Computed properties of PbMg4Se5 (Imm2)

PbMg4Se5 was built from PbCd4Se5 (Imm2; itself made from PbCd4Te5 by substitution) by replacing Cd by Mg.

Structure relaxed by LDA in the program VASP. Also run on that structure: the hybrid HSE06@PBE (GPAW). Relaxed separately: the machine-learned potential MACE-MPA-0.

Computing times, on virtual CPUs of a shared server
Method | k-points | One run
LDA (VASP) | 6×6×6 | not given
HSE06@PBE (GPAW) | 3×3×3 | 18 min on 4 CPUs
MACE-MPA-0 | n/a | under 1 s on 1 CPU
One run is the wall time to compute the 10-atom cell from scratch, at fixed geometry with those k-points, plus any analysis of its bands, orbitals and charges, which differs between methods.

In a related crystal, the harmonic-mean electron mass still moved on a denser k-mesh. The HSE06@PBE k-mesh misses a band edge, which was reached by a step of 0.46 eV along the LDA bands. Spin-orbit coupling is left out of the properties listed below, though the crystal holds Pb.

The crystal is orthorhombic (Imm2). Its primitive cell in extended XYZ format, in Å:
10
Lattice="-4.2032 0 0 0 0 -5.9499 2.1016 -10.9611 -2.9749" pbc="T T T"
Se -2.102 -8.446 -7.36
Se 0 -6.584 -4.385
Se -2.102 -4.377 -1.41
Se 0 -2.515 -4.385
Se -2.102 0 -1.912
Mg 0 -8.599 -5.949
Mg -2.102 -6.426 -2.939
Mg 0 -4.535 -5.913
Mg -2.102 -2.362 -2.974
Pb 0 0 -5.909

Property | Method and value
Band gap (eV) | LDA gives 1.39, HSE06@PBE gives 2.05
Formation energy (eV/atom) | LDA gives −1.020, MACE-MPA-0 gives −1.066
Volume per atom (Å³) | LDA gives 27.41, MACE-MPA-0 gives 29.40
Bulk modulus (GPa) | MACE-MPA-0 gives 40
Harmonic-mean electron mass (m_e) | LDA gives 0.650

In LDA the gap is indirect; the valence edge is mainly Se p; the conduction edge is mainly Pb p and Se p.

At 0 K, MACE-MPA-0 finds a vibration that is very soft or unstable.